Relaxed structures: HfTaMoC3

Hydrostatic pressure was applied to HfTaMoC3. The atoms and the lattice relaxed at each pressure.

HfTaMoC3 (P-3m1), at 5 GPa, relaxed in r2SCAN (VASP):
{"group": "P-3m1", "cell": {"a": 3.162, "c": 15.401}, "sites": [["C", "1a", 0, 0, 0], ["C", "1b", 0, 0, 0.5], ["C", "2d", "1/3", "2/3", 0.1589], ["C", "2d", "1/3", "2/3", 0.6769], ["Hf", "2d", "1/3", "2/3", 0.4136], ["Mo", "2d", "1/3", "2/3", 0.9169], ["Ta", "2c", 0, 0, 0.2407]]}

HfTaMoC3 (P-3m1), at 5 GPa, relaxed in PBEsol (GPAW):
{"group": "P-3m1", "cell": {"a": 3.144, "c": 15.313}, "sites": [["C", "1a", 0, 0, 0], ["C", "1b", 0, 0, 0.5], ["C", "2d", "1/3", "2/3", 0.1575], ["C", "2d", "1/3", "2/3", 0.6779], ["Hf", "2d", "1/3", "2/3", 0.413], ["Mo", "2d", "1/3", "2/3", 0.9178], ["Ta", "2c", 0, 0, 0.2399]]}

HfTaMoC3 (P-3m1), at 10 GPa, relaxed in r2SCAN (VASP):
{"group": "P-3m1", "cell": {"a": 3.146, "c": 15.327}, "sites": [["C", "1a", 0, 0, 0], ["C", "1b", 0, 0, 0.5], ["C", "2d", "1/3", "2/3", 0.1589], ["C", "2d", "1/3", "2/3", 0.6768], ["Hf", "2d", "1/3", "2/3", 0.4136], ["Mo", "2d", "1/3", "2/3", 0.9171], ["Ta", "2c", 0, 0, 0.2408]]}

HfTaMoC3 (P-3m1), at 10 GPa, relaxed in PBEsol (GPAW):
{"group": "P-3m1", "cell": {"a": 3.129, "c": 15.241}, "sites": [["C", "1a", 0, 0, 0], ["C", "1b", 0, 0, 0.5], ["C", "2d", "1/3", "2/3", 0.1575], ["C", "2d", "1/3", "2/3", 0.6778], ["Hf", "2d", "1/3", "2/3", 0.4131], ["Mo", "2d", "1/3", "2/3", 0.918], ["Ta", "2c", 0, 0, 0.24]]}

HfTaMoC3 (P-3m1), at 15 GPa, relaxed in r2SCAN (VASP):
{"group": "P-3m1", "cell": {"a": 3.131, "c": 15.258}, "sites": [["C", "1a", 0, 0, 0], ["C", "1b", 0, 0, 0.5], ["C", "2d", "1/3", "2/3", 0.1589], ["C", "2d", "1/3", "2/3", 0.6767], ["Hf", "2d", "1/3", "2/3", 0.4136], ["Mo", "2d", "1/3", "2/3", 0.9172], ["Ta", "2c", 0, 0, 0.2409]]}

HfTaMoC3 (P-3m1), at 15 GPa, relaxed in PBEsol (GPAW):
{"group": "P-3m1", "cell": {"a": 3.115, "c": 15.173}, "sites": [["C", "1a", 0, 0, 0], ["C", "1b", 0, 0, 0.5], ["C", "2d", "1/3", "2/3", 0.1575], ["C", "2d", "1/3", "2/3", 0.6777], ["Hf", "2d", "1/3", "2/3", 0.4131], ["Mo", "2d", "1/3", "2/3", 0.9181], ["Ta", "2c", 0, 0, 0.2401]]}

HfTaMoC3 (P-3m1), at 20 GPa, relaxed in r2SCAN (VASP):
{"group": "P-3m1", "cell": {"a": 3.117, "c": 15.193}, "sites": [["C", "1a", 0, 0, 0], ["C", "1b", 0, 0, 0.5], ["C", "2d", "1/3", "2/3", 0.1588], ["C", "2d", "1/3", "2/3", 0.6766], ["Hf", "2d", "1/3", "2/3", 0.4136], ["Mo", "2d", "1/3", "2/3", 0.9173], ["Ta", "2c", 0, 0, 0.241]]}

HfTaMoC3 (P-3m1), at 20 GPa, relaxed in PBEsol (GPAW):
{"group": "P-3m1", "cell": {"a": 3.101, "c": 15.109}, "sites": [["C", "1a", 0, 0, 0], ["C", "1b", 0, 0, 0.5], ["C", "2d", "1/3", "2/3", 0.1575], ["C", "2d", "1/3", "2/3", 0.6776], ["Hf", "2d", "1/3", "2/3", 0.4131], ["Mo", "2d", "1/3", "2/3", 0.9182], ["Ta", "2c", 0, 0, 0.2402]]}
